Relaxed structures: Cu2CdGeTe4

In Cu2CdGeTe4, one Te atom in 16 was replaced by Si or Sn. All runs used one cell of 32 atoms, in which the atoms and the lattice relaxed.

Cu2CdGeTe4 (I-42m), relaxed in PBEsol (GPAW):
{"group": "I-42m", "cell": {"a": 6.162, "c": 11.797}, "sites": [["Cd", "2a", 0, 0, 0], ["Cu", "4d", 0, 0.5, 0.25], ["Ge", "2b", 0, 0, 0.5], ["Te", "8i", 0.2393, 0.2393, 0.6388]]}

Si substituting for Te in Cu2CdGeTe4 (I-42m), 1 in 16, relaxed in r2SCAN (VASP):
32
Lattice="6.1585 -6.1585 0.0084 -6.1195 -6.1195 0 6.1309 -0.0114 -11.948" pbc="T T T"
Cd 0.011 -6.131 -11.916
Ge 3.061 -3.061 -11.91
Te 4.549 -7.788 -10.283
Te 7.788 -4.549 -10.283
Te 1.653 -4.569 -10.227
Te 4.57 -1.653 -10.227
Cu 6.147 -9.276 -8.922
Cu 9.276 -6.147 -8.922
Cu 3.003 -6.281 -8.85
Cu 6.281 -3.003 -8.85
Si 1.435 -7.554 -7.73
Te 7.589 -7.589 -7.612
Te 4.687 -4.687 -7.585
Te 4.718 -10.838 -7.513
Cd 2.91 -9.029 -6.174
Ge 0.164 -6.284 -6.103
Ge 6.148 -6.148 -5.943
Cd 3.046 -3.046 -5.939
Te 1.504 -10.79 -4.358
Te -1.398 -7.555 -4.363
Te 4.671 -7.624 -4.358
Te 1.435 -4.721 -4.363
Cu 0.014 -9.209 -3.005
Cu -3.045 -6.112 -3.02
Cu 3.09 -6.134 -3.005
Cu -0.007 -3.075 -3.02
Te 1.614 -1.614 -1.66
Te 1.642 -7.762 -1.642
Te -1.621 -4.498 -1.626
Te 4.54 -4.54 -1.622
Cd 0.013 -6.132 -0.006
Ge 3.07 -3.07 -0.006

Si substituting for Te in Cu2CdGeTe4 (I-42m), 1 in 16, relaxed in PBEsol (GPAW):
32
Lattice="6.1023 -6.1023 0.0062 -6.0704 -6.0704 0 6.0804 -0.0099 -11.8176" pbc="T T T"
Ge 9.127 -9.127 -11.764
Cd 0.005 -6.076 -11.779
Te 4.534 -7.719 -10.162
Te 7.719 -4.534 -10.162
Te 1.634 -4.559 -10.095
Te 4.559 -1.634 -10.095
Cu 6.098 -9.206 -8.819
Cu 3.025 -6.22 -8.762
Cu 9.206 -6.098 -8.819
Cu 6.22 -3.025 -8.762
Si 1.423 -7.493 -7.703
Te 7.527 -7.527 -7.548
Te 4.624 -4.624 -7.5
Te 4.65 -10.721 -7.426
Cd 2.865 -8.936 -6.105
Ge 0.162 -6.232 -6.043
Ge 6.09 -6.09 -5.878
Cd 3.008 -3.008 -5.87
Te 1.505 -10.681 -4.307
Te 4.611 -7.576 -4.307
Te -1.4 -7.498 -4.308
Te 1.427 -4.67 -4.308
Cu 0.012 -9.13 -2.975
Cu -3.022 -6.063 -2.982
Cu 3.059 -6.083 -2.975
Cu -0.008 -3.049 -2.982
Te 1.602 -7.673 -1.638
Te -1.608 -4.463 -1.615
Te 4.515 -4.515 -1.624
Te 1.58 -1.58 -1.65
Cd 0 -6.07 -0.007
Ge 3.043 -3.043 -0.012

Sn substituting for Te in Cu2CdGeTe4 (I-42m), 1 in 16, relaxed in r2SCAN (VASP):
32
Lattice="6.1894 -6.1894 -0.0152 -6.1552 -6.1552 0 6.187 -0.0318 -12.0404" pbc="T T T"
Ge 9.253 -9.253 -12.041
Cd 0.021 -6.176 -11.988
Te 4.659 -7.88 -10.419
Te 7.88 -4.659 -10.419
Te 1.69 -4.604 -10.324
Te 4.604 -1.69 -10.324
Cu 3.258 -6.193 -9.109
Cu 6.193 -3.258 -9.109
Cu 6.223 -9.361 -8.987
Cu 9.361 -6.223 -8.987
Sn 1.515 -7.67 -7.92
Te 7.635 -7.635 -7.693
Te 4.766 -10.921 -7.591
Te 4.711 -4.711 -7.604
Cd 3.054 -9.21 -6.104
Ge 0.137 -6.292 -6.051
Ge 6.2 -6.2 -5.996
Cd 3.049 -3.049 -5.964
Te 1.473 -10.859 -4.372
Te -1.46 -7.575 -4.361
Te 4.704 -7.628 -4.372
Te 1.42 -4.695 -4.361
Cu -0.027 -9.247 -3.041
Cu -3.093 -6.133 -2.992
Cu 3.092 -6.128 -3.041
Cu -0.022 -3.062 -2.992
Te 1.638 -7.793 -1.73
Te 4.556 -4.556 -1.634
Te -1.656 -4.499 -1.63
Te 1.609 -1.609 -1.634
Cd 0.013 -6.168 -0.084
Ge 3.086 -3.086 -0.016

Sn substituting for Te in Cu2CdGeTe4 (I-42m), 1 in 16, relaxed in PBEsol (GPAW):
32
Lattice="6.1268 -6.1268 -0.0191 -6.105 -6.105 0 6.1344 -0.0294 -11.9235" pbc="T T T"
Ge 9.16 -9.16 -11.922
Cd 0.017 -6.122 -11.871
Te 4.637 -7.799 -10.311
Te 7.799 -4.637 -10.311
Te 1.661 -4.588 -10.209
Te 4.588 -1.661 -10.209
Cu 3.253 -6.134 -9.022
Cu 6.134 -3.253 -9.022
Cu 6.165 -9.278 -8.901
Cu 9.278 -6.165 -8.901
Sn 1.5 -7.605 -7.887
Te 7.57 -7.57 -7.641
Te 4.703 -10.808 -7.528
Te 4.645 -4.645 -7.524
Cd 3.018 -9.123 -6.043
Ge 0.14 -6.245 -5.989
Ge 6.139 -6.139 -5.941
Cd 3.01 -3.01 -5.901
Te 1.465 -10.739 -4.328
Te 4.634 -7.57 -4.328
Te -1.469 -7.513 -4.309
Te 1.408 -4.636 -4.309
Cu -0.036 -9.162 -3.014
Cu -3.073 -6.073 -2.958
Cu 3.057 -6.068 -3.014
Cu -0.032 -3.032 -2.958
Te 1.6 -7.705 -1.732
Te -1.633 -4.472 -1.619
Te 4.529 -4.529 -1.638
Te 1.571 -1.571 -1.633
Cd 0.008 -6.113 -0.082
Ge 3.054 -3.054 -0.024
